Relaxed structures: Ta

Films of Ta with (111) faces were cut to different thicknesses. Each has the bulk's composition, and bare surfaces. The in-plane lattice was held at the bulk's, and all atoms relaxed.

The (111) surface of Ta (Im-3m), 4.7 Å film, relaxed in PBEsol (VASP):
5
Lattice="4.6418 0 0 -2.3209 4.0199 0 0 0 16.79" pbc="T T F"
Ta 2.321 1.34 6.73
Ta 0 2.68 7.529
Ta 0 0 8.395
Ta 2.321 1.34 9.261
Ta 0 2.68 10.061

The (111) surface of Ta (Im-3m), 7.6 Å film, relaxed in PBEsol (VASP):
8
Lattice="4.6418 0 0 -2.3209 4.0199 0 0 0 19.6325" pbc="T T F"
Ta 2.321 1.34 6.807
Ta 0 2.68 7.502
Ta 0 0 8.317
Ta 2.321 1.34 9.405
Ta 0 2.68 10.228
Ta 0 0 11.316
Ta 2.321 1.34 12.13
Ta 0 2.68 12.826

The (111) surface of Ta (Im-3m), 10.4 Å film, relaxed in PBEsol (VASP):
11
Lattice="4.6418 0 0 -2.3209 4.0199 0 0 0 22.4751" pbc="T T F"
Ta 2.321 1.34 6.801
Ta 0 2.68 7.51
Ta 0 0 8.298
Ta 2.321 1.34 9.411
Ta 0 2.68 10.274
Ta 0 0 11.238
Ta 2.321 1.34 12.201
Ta 0 2.68 13.064
Ta 0 0 14.177
Ta 2.321 1.34 14.965
Ta 0 2.68 15.674

The (111) surface of Ta (Im-3m), 13.3 Å film, relaxed in PBEsol (VASP):
14
Lattice="4.6418 0 0 -2.3209 4.0199 0 0 0 25.3176" pbc="T T F"
Ta 2.321 1.34 6.784
Ta 0 2.68 7.523
Ta 0 0 8.296
Ta 2.321 1.34 9.398
Ta 0 2.68 10.265
Ta 0 0 11.209
Ta 2.321 1.34 12.23
Ta 0 2.68 13.088
Ta 0 0 14.109
Ta 2.321 1.34 15.053
Ta 0 2.68 15.919
Ta 0 0 17.022
Ta 2.321 1.34 17.795
Ta 0 2.68 18.534
